Relaxed structures: ScHf3Al12

In ScHf3Al12, one Al atom in 24 (site 7 of 8) was replaced by Si, Ga or In. All runs used one cell of 32 atoms, in which the atoms and the lattice relaxed.

Si substituting for Al (site 7 of 8) in ScHf3Al12 (P4mm), 1 in 24, relaxed in PBE:
32
Lattice="-3.9973 3.997 0 -3.9973 -3.997 0 3.9973 0 17.1894" pbc="T T T"
Al -3.997 -1.998 0
Al -5.996 0 0.002
Al -1.999 0 0.002
Al -3.997 1.998 0.01
Al -1.968 -1.998 2.147
Hf -3.997 -0.036 2.065
Hf 0 0.036 2.065
Al -2.029 1.998 2.147
Si -3.997 -1.998 4.272
Al -5.996 0 4.296
Al -1.999 0 4.296
Al -3.997 1.998 4.294
Sc -2.044 -1.998 6.498
Al -3.997 0.037 6.502
Al 0 -0.037 6.502
Sc -1.953 1.998 6.498
Al -3.997 -1.998 8.589
Al -5.996 0 8.59
Al -1.999 0 8.59
Al -3.997 1.998 8.579
Hf -2.001 -1.998 10.654
Al -3.997 0.001 10.734
Al 0 -0.001 10.734
Hf -1.996 1.998 10.654
Al 0 -1.998 12.891
Al -1.999 0 12.89
Al 1.999 0 12.89
Al 0 1.998 12.889
Al -1.999 -1.998 15.039
Al -1.998 1.998 15.039
Hf -3.997 0.001 15.146
Hf 0 -0.001 15.146

Ga substituting for Al (site 7 of 8) in ScHf3Al12 (P4mm), 1 in 24, relaxed in PBE:
32
Lattice="-4.0041 4.0069 0 -4.0041 -4.0069 0 4.0041 0 17.2223" pbc="T T T"
Hf -4.004 0 2.026
Hf 0 0 2.026
Al -1.997 -2.003 2.168
Al -2.008 2.003 2.168
Ga -4.004 -2.003 4.302
Al -6.006 0 4.296
Al -2.002 0 4.296
Al -4.004 2.003 4.296
Sc -2.013 -2.003 6.55
Al -4.004 0.017 6.505
Al 0 -0.017 6.505
Sc -1.991 2.003 6.55
Al 0 -2.003 8.613
Al -2.002 0 8.618
Al 2.002 0 8.618
Al 0 2.003 8.615
Hf -2.003 -2.003 10.678
Hf -2.001 2.003 10.678
Al -4.004 0 10.759
Al 0 0 10.759
Al 0 -2.003 12.915
Al -2.002 0 12.915
Al 2.002 0 12.915
Al 0 2.003 12.914
Al -2.002 -2.003 15.057
Al -2.002 2.003 15.057
Hf -4.004 0 15.174
Hf 0 0 15.174
Al 0 -2.003 17.215
Al -2.002 0 17.212
Al 2.002 0 17.212
Al 0 2.003 17.213

In substituting for Al (site 7 of 8) in ScHf3Al12 (P4mm), 1 in 24, relaxed in PBE:
32
Lattice="-4.0214 4.023 0 -4.0214 -4.023 0 4.0214 0 17.3057" pbc="T T T"
Hf -4.021 0.019 1.994
Hf 0 -0.019 1.994
Al -2 -2.012 2.104
Al -2.021 2.012 2.104
In -4.021 -2.012 4.342
Al -6.032 0 4.308
Al -2.011 0 4.308
Al -4.021 2.012 4.311
Sc -1.998 -2.012 6.627
Al -4.021 0.021 6.604
Al 0 -0.021 6.604
Sc -2.024 2.012 6.627
Al 0 -2.012 8.693
Al -2.011 0 8.689
Al 2.011 0 8.689
Al 0 2.012 8.683
Hf -2.012 -2.012 10.743
Hf -2.01 2.012 10.743
Al -4.021 0 10.83
Al 0 0 10.83
Al 0 -2.012 12.977
Al -2.011 0 12.978
Al 2.011 0 12.978
Al 0 2.012 12.977
Al -2.01 -2.012 15.114
Al -2.011 2.012 15.114
Hf -4.021 0.001 15.234
Hf 0 -0.001 15.234
Al 0 -2.012 17.274
Al -2.011 0 17.266
Al 2.011 0 17.266
Al 0 2.012 17.26
